Computed properties of Sc6Lu2CN (Fm-3m)

Sc6Lu2CN was derived from Sc3InN (Pm-3m) by replacing 50% of the N by C in an ordered pattern, then replacing In by Lu.

How was it computed?
We optimised the atoms and lattice with plane-wave PBE, keeping the symmetry. For comparison we relaxed it with the machine-learned potential PET-OMat-S and r2SCAN.

Computing times, on virtual CPUs of a shared Intel Xeon (Granite Rapids) server
Method | k-points | One run
PBE | 6×6×6 | 58 s on 1 CPU
r2SCAN | 6×6×6 | 58 s on 1 CPU
PET-OMat-S | n/a | under 1 s on 1 CPU
One run is the wall time to compute the 10-atom cell from scratch, at fixed geometry with those k-points, plus any analysis of its bands, orbitals and charges, which differs between methods.

The density of states is a broadened average over interpolated bands, and can be 20% or more from the value at the Fermi level itself. The formation energy's elemental references include diamond-cubic C.

Where are the atoms?
data_Sc6Lu2CN
_symmetry_space_group_name_H-M 'Fm-3m'
_symmetry_Int_Tables_number 225
_cell_length_a 9.31
_cell_length_b 9.31
_cell_length_c 9.31
_cell_angle_alpha 90
_cell_angle_beta 90
_cell_angle_gamma 90
loop_
_atom_site_label
_atom_site_fract_x
_atom_site_fract_y
_atom_site_fract_z
C1 0 0 0.5
N1 0 0 0
Sc1 0 0 0.2466
Lu1 0.25 0.25 0.25

What is known of its stability?
At 0 K, PBE finds no imaginary vibration at the zone centre.

What does the calculation predict?
Property | Method and value
Formation energy (eV/atom) | PBE gives −0.337, PET-OMat-S gives −0.348, r2SCAN gives −0.401
Volume per atom (Å³) | PBE gives 20.17, PET-OMat-S gives 20.34, r2SCAN gives 20.21
Bulk modulus (GPa) | PBE gives 77, PET-OMat-S gives 78
Density of states at E_F (states/eV per atom) | PBE gives 1.72, r2SCAN gives 1.67
Shear modulus (GPa) | PBE gives 27, PET-OMat-S gives 29
Highest phonon at Γ (cm⁻¹) | PBE gives 321, PET-OMat-S gives 310

It has no band gap in PBE, and the states at the Fermi level are mainly Sc d and Lu d.